Crystal record: Pd10ZnHg (C2/m)

Pd10ZnHg was built from Pd5Zn (C2/m) by replacing 50% of the Zn by Hg in an ordered pattern.

We optimised the atoms and lattice with plane-wave r2SCAN in our DFT code, keeping the symmetry. For comparison we relaxed it with the hybrid HSE06 (our DFT code) and PBEsol (our DFT code).

Computing times, on virtual CPUs of a shared Intel Xeon server
Method | k-points | One run
r2SCAN (our DFT code) | 7×5×5 | 3.2 min on 1 CPU
PBEsol (our DFT code) | 7×5×5 | 2.5 min on 1 CPU
r2SCAN+D3(BJ)-ATM+SOC (our DFT code) | 7×5×5 | 2.3 min on 4 CPUs
HSE06 (our DFT code) | 7×5×5 | 2.2 min on 8 CPUs
HISS (our DFT code) | 7×5×5 | 2.8 min on 8 CPUs
One run is the wall time to compute the 12-atom cell from scratch, at fixed geometry with those k-points, plus any analysis of its bands, orbitals and charges, which differs between methods.

HSE06 tends to make a metal's bands too wide and its moments too large, so a GGA is often nearer to measurement. The density of states is a broadened average over interpolated bands, and can be 20% or more from the value at the Fermi level itself.

data_Pd10ZnHg
_symmetry_space_group_name_H-M 'C2/m'
_symmetry_Int_Tables_number 12
_cell_length_a 9.21
_cell_length_b 8.316
_cell_length_c 4.825
_cell_angle_alpha 90
_cell_angle_beta 99.57
_cell_angle_gamma 90
loop_
_atom_site_label
_atom_site_fract_x
_atom_site_fract_y
_atom_site_fract_z
Hg1 0 0.5 0
Zn1 0 0 0.5
Pd1 0.2456 0 0.2594
Pd2 0.2548 0.3336 0.2505
Pd3 0 0.1614 0
Pd4 0 0.3277 0.5

At 0 K, r2SCAN finds no imaginary vibration at the zone centre.

Property | Method and value
Formation energy (eV/atom) | r2SCAN gives −0.176, HSE06 gives −0.251, PBEsol gives −0.166
Volume per atom (Å³) | r2SCAN gives 15.18, HSE06 gives 15.24, PBEsol gives 14.81
Bulk modulus (GPa) | PBEsol gives 188
Density of states within 0.4 eV of E_F (states/eV per atom) | r2SCAN gives 1.12, HSE06 gives 0.81, PBEsol gives 1.17
Shear modulus (GPa) | PBEsol gives 53
Debye temperature from elasticity (K) | PBEsol gives 282

It has no band gap in r2SCAN, and the states at the Fermi level are mainly Pd d. It has none in HSE06 or HISS either. VdW-DF2 in the program VASP disagrees on the volume per atom, giving 17.37 Å³.